Relaxed structures: Ca3SnO

In Ca3SnO, every Ca atom was replaced by Mg or Pb. Each began in the structure of Ca3SnO, and the atoms and the lattice relaxed within its symmetry.

Ca3SnO (Pm-3m), relaxed in LAK (VASP):
{"group": "Pm-3m", "cell": {"a": 4.86}, "sites": [["Ca", "3c", 0, 0.5, 0.5], ["O", "1b", 0.5, 0.5, 0.5], ["Sn", "1a", 0, 0, 0]]}

Mg3SnO (Pm-3m), relaxed in r2SCAN (our DFT code):
{"group": "Pm-3m", "cell": {"a": 4.346}, "sites": [["Mg", "3c", 0, 0.5, 0.5], ["O", "1b", 0.5, 0.5, 0.5], ["Sn", "1a", 0, 0, 0]]}

Mg3SnO (Pm-3m), relaxed in LDA (our DFT code):
{"group": "Pm-3m", "cell": {"a": 4.291}, "sites": [["Mg", "3c", 0, 0.5, 0.5], ["O", "1b", 0.5, 0.5, 0.5], ["Sn", "1a", 0, 0, 0]]}

Mg3SnO (Pm-3m), relaxed in LAK (VASP):
{"group": "Pm-3m", "cell": {"a": 4.365}, "sites": [["Mg", "3c", 0, 0.5, 0.5], ["O", "1b", 0.5, 0.5, 0.5], ["Sn", "1a", 0, 0, 0]]}

Mg3SnO (Pm-3m), relaxed in rMS-RPBEl (VASP):
{"group": "Pm-3m", "cell": {"a": 4.397}, "sites": [["Mg", "3c", 0, 0.5, 0.5], ["O", "1b", 0.5, 0.5, 0.5], ["Sn", "1a", 0, 0, 0]]}

Mg3SnO (Pm-3m), relaxed in r2SCAN0 (our DFT code):
{"group": "Pm-3m", "cell": {"a": 4.323}, "sites": [["Mg", "3c", 0, 0.5, 0.5], ["O", "1b", 0.5, 0.5, 0.5], ["Sn", "1a", 0, 0, 0]]}

Mg3SnO (Pm-3m), relaxed in HSE06 (our DFT code):
{"group": "Pm-3m", "cell": {"a": 4.347}, "sites": [["Mg", "3c", 0, 0.5, 0.5], ["O", "1b", 0.5, 0.5, 0.5], ["Sn", "1a", 0, 0, 0]]}

Pb3SnO (Pm-3m), unstable to distortion according to a learned potential, relaxed in LDA (our DFT code):
{"group": "Pm-3m", "cell": {"a": 4.945}, "sites": [["O", "1b", 0.5, 0.5, 0.5], ["Pb", "3c", 0, 0.5, 0.5], ["Sn", "1a", 0, 0, 0]]}

Pb3SnO (Pm-3m), unstable to distortion according to a learned potential, relaxed in LAK (VASP):
{"group": "Pm-3m", "cell": {"a": 5.159}, "sites": [["O", "1b", 0.5, 0.5, 0.5], ["Pb", "3c", 0, 0.5, 0.5], ["Sn", "1a", 0, 0, 0]]}

Pb3SnO (Pm-3m), unstable to distortion according to a learned potential, relaxed in rMS-RPBEl (VASP):
{"group": "Pm-3m", "cell": {"a": 5.05}, "sites": [["O", "1b", 0.5, 0.5, 0.5], ["Pb", "3c", 0, 0.5, 0.5], ["Sn", "1a", 0, 0, 0]]}

Pb3SnO (Pm-3m), held on the lattice of Ca3SnO, relaxed in r2SCAN (our DFT code):
{"group": "Pm-3m", "cell": {"a": 4.817}, "sites": [["O", "1b", 0.5, 0.5, 0.5], ["Pb", "3c", 0, 0.5, 0.5], ["Sn", "1a", 0, 0, 0]]}

Pb3SnO (Pm-3m), held on the lattice of Ca3SnO, relaxed in LDA (our DFT code):
{"group": "Pm-3m", "cell": {"a": 4.706}, "sites": [["O", "1b", 0.5, 0.5, 0.5], ["Pb", "3c", 0, 0.5, 0.5], ["Sn", "1a", 0, 0, 0]]}

Pb3SnO (Pm-3m), held on the lattice of Ca3SnO, relaxed in LAK (VASP):
{"group": "Pm-3m", "cell": {"a": 4.86}, "sites": [["O", "1b", 0.5, 0.5, 0.5], ["Pb", "3c", 0, 0.5, 0.5], ["Sn", "1a", 0, 0, 0]]}

Pb3SnO (Pm-3m), held on the lattice of Ca3SnO, relaxed in rMS-RPBEl (VASP):
{"group": "Pm-3m", "cell": {"a": 4.897}, "sites": [["O", "1b", 0.5, 0.5, 0.5], ["Pb", "3c", 0, 0.5, 0.5], ["Sn", "1a", 0, 0, 0]]}

Pb3SnO (Pm-3m), held on the lattice of Ca3SnO, relaxed in HSE06 (our DFT code):
{"group": "Pm-3m", "cell": {"a": 4.827}, "sites": [["O", "1b", 0.5, 0.5, 0.5], ["Pb", "3c", 0, 0.5, 0.5], ["Sn", "1a", 0, 0, 0]]}
